Crystal record: Pb2Nb2O7 (Cmc21)

Pb2Nb2O7 was built from Sr2Nb2O7 (Cmc21) by replacing Sr by Pb.

HSE06: hybrid DFT, gave the structure
r2SCAN: meta-GGA DFT, relaxed for itself
SevenNet-0: machine-learned potential, relaxed for itself

Computing times, on virtual CPUs of a shared AMD EPYC server
Method | k-points | One run
HSE06 | 4×3×4 | 84 s on 4 CPUs
r2SCAN | 6×4×6 | 2 min on 2 CPUs
r2SCAN+rVV10 | 6×4×6 | 56 s on 2 CPUs
HISS | 4×3×4 | 1.7 min on 4 CPUs
SevenNet-0 | n/a | under 1 s on 1 CPU
One run is the wall time to compute the 22-atom cell from scratch, at fixed geometry with those k-points, plus any analysis of its bands, orbitals and charges, which differs between methods. Semilocal runs correct the energies, forces and stresses of HSE06 and HISS for a coarse k-mesh, and a single run's time leaves them out.

Spin-orbit coupling is left out of the properties listed below, though the crystal holds Pb. The HSE06 k-mesh is coarse, which can put its gap about 0.05 eV off.

data_Pb2Nb2O7
_symmetry_space_group_name_H-M 'Cmc21'
_symmetry_Int_Tables_number 36
_cell_length_a 3.932
_cell_length_b 27.095
_cell_length_c 5.926
_cell_angle_alpha 90
_cell_angle_beta 90
_cell_angle_gamma 90
loop_
_atom_site_label
_atom_site_fract_x
_atom_site_fract_y
_atom_site_fract_z
O1 0 0.0532 0.4536
O2 0 0.1511 0.0038
O3 0 0.287 0.3125
O4 0 0.7045 0.2654
O5 0 0.392 0.2231
O6 0 0.597 0.2114
O7 0 0.4958 0.2025
Pb1 0 0.0537 0.0435
Pb2 0 0.2126 0.5558
Nb1 0 0.6613 0.0305
Nb2 0 0.4401 0.0162

At 0 K, HSE06 finds no imaginary vibration at the zone centre, though SevenNet-0 finds it unstable against strain.

Band gap (eV): HSE06 gives 3.82, r2SCAN gives 2.94
Formation energy (eV/atom): HSE06 gives −2.198, r2SCAN gives −2.373, SevenNet-0 gives −2.134
Volume per atom (Å³): HSE06 gives 14.35, r2SCAN gives 14.28, SevenNet-0 gives 15.08
Harmonic-mean electron mass (m_e): r2SCAN gives 1.269
Harmonic-mean hole mass (m_e): r2SCAN gives 1.63
Highest TO phonon at Γ (cm⁻¹): HSE06 gives 878, r2SCAN gives 852, SevenNet-0 gives 838

In HSE06 the gap is indirect.